Trigonal Zn2Cd2HgSe5 from first principles

This crystal was built from Be2Cd2HgSe5 (P3m1; itself made from Cd4HgSe5 by substitution) by replacing Be by Zn.

The geometry is from PBE (VASP, 450 eV cutoff) under symmetry constraints. Single-point runs followed with the hybrid HSE06 (VASP). Values from the machine-learned potential PET-MAD-S 1.6 follow a separate relaxation.

Computing times, on virtual CPUs of a shared server
Method | k-points | One run
PBE (VASP) | 6×6×1 | 4.8 min on 2 CPUs
HSE06 (VASP) | 3×3×1 | 9.4 min on 12 CPUs
PET-MAD-S 1.6 | n/a | under 1 s on 1 CPU
One run is the wall time to compute the 20-atom cell from scratch, at fixed geometry with those k-points, plus any analysis of its bands, orbitals and charges, which differs between methods.

Spin-orbit coupling is left out of the properties listed below, though the crystal holds Hg.

Trigonal, P3m1 (No. 156), with a = 4.251 Å, c = 35.127 Å
Zn 1a (0, 0, 0.5060), 1a (0, 0, 0.6902), 1b (1/3, 2/3, 0.2049), 1b (1/3, 2/3, 0.5980)
Se 1a (0, 0, 0.0295), 1a (0, 0, 0.2259), 1a (0, 0, 0.4353), 1a (0, 0, 0.6193), 1a (0, 0, 0.8183), 1b (1/3, 2/3, 0.1341), 1b (1/3, 2/3, 0.3309), 1b (1/3, 2/3, 0.5271), 1b (1/3, 2/3, 0.7112), 1b (1/3, 2/3, 0.9230)
Cd 1a (0, 0, 0.1057), 1a (0, 0, 0.3021), 1a (0, 0, 0.8945), 1b (1/3, 2/3, 0.4069)
Hg 1b (1/3, 2/3, 0.7878), 1b (1/3, 2/3, 0.9993)

Property | Method and value
Band gap (eV) | PBE gives 0.04, HSE06 gives 0.93
Formation energy (eV/atom) | PBE gives −0.541, PET-MAD-S 1.6 gives −0.677
Volume per atom (Å³) | PBE gives 27.49, PET-MAD-S 1.6 gives 26.53
Bulk modulus (GPa) | PET-MAD-S 1.6 gives 51

The PBE gap is so narrow that the bands may be crossed or inverted. The hybrid HSE06@PBE in the program GPAW has no result, as it needs a gap in the underlying bands, and they have none.

At 0 K, PET-MAD-S 1.6 finds no imaginary vibration in a supercell of 80 atoms.